Orthorhombic YScN2 from first principles

The starting structure is that of ScN (Fm-3m), with 1/2 of the Sc replaced by Y in one ordered arrangement.

Structure relaxed by r2SCAN in our DFT code. Also run on that structure: the hybrid HSEsol+SOC (our DFT code). Relaxed separately: the hybrid HSE06 (our DFT code) and PBEsol (our DFT code).

Computing times, on virtual CPUs of a shared AMD EPYC server
Method | k-points | One run
r2SCAN (our DFT code) | 8×8×7 | 79 s on 1 CPU
r2SCAN (VASP) | 8×8×7 | not given
PBEsol (our DFT code) | 8×8×7 | 42 s on 1 CPU
SCAN (VASP) | 8×8×7 | not given
MS0 (VASP) | 8×8×7 | not given
HSEsol+SOC (our DFT code) | 4×4×4 | 2.4 min on 6 CPUs
HSE06 (our DFT code) | 8×8×7 | 48 s on 8 CPUs
One run is the wall time to compute the 12-atom cell from scratch, at fixed geometry with those k-points, plus any analysis of its bands, orbitals and charges, which differs between methods.

HSEsol is HSE06's screened hybrid on PBEsol in place of PBE.

The crystal is orthorhombic (Cmmm). Its primitive cell in POSCAR format:
YScN2
1.0
2.3619 -7.0359 0
2.3619 7.0359 0
0 0 4.7241
N Sc Y
6 3 3
Direct
0.5 0.5 0.5
0 0 0
0.1602 0.8398 0.5
0.3265 0.6735 0
0.6735 0.3265 0
0.8398 0.1602 0.5
0.8333 0.1667 0
0 0 0.5
0.1667 0.8333 0
0.3328 0.6672 0.5
0.5 0.5 0
0.6672 0.3328 0.5

Y has 6 N at 2.35 to 2.44 Å; Sc has 6 N at 2.25 to 2.36 Å.

At 0 K, PBEsol finds it unstable, with imaginary vibration at the zone centre (down to 78i cm⁻¹).

Property | r2SCAN | HSE06 | PBEsol | HSEsol+SOC
Band gap (eV) | 0.44 | 0.98 | 0.00 | 0.91
Formation energy (eV/atom) | −2.010 | −1.890 | −1.885 | n/a
Volume per atom (Å³) | 13.08 | 12.98 | 12.79 | n/a
Bulk modulus (GPa) | n/a | n/a | 187 | n/a
Harmonic-mean electron mass (m_e) | 0.215 | 0.239 | n/a | n/a
Harmonic-mean hole mass (m_e) | 0.37 | 0.35 | n/a | n/a

In r2SCAN the gap is indirect; the valence edge is mainly N p; the conduction edge is mainly Sc d and Y d.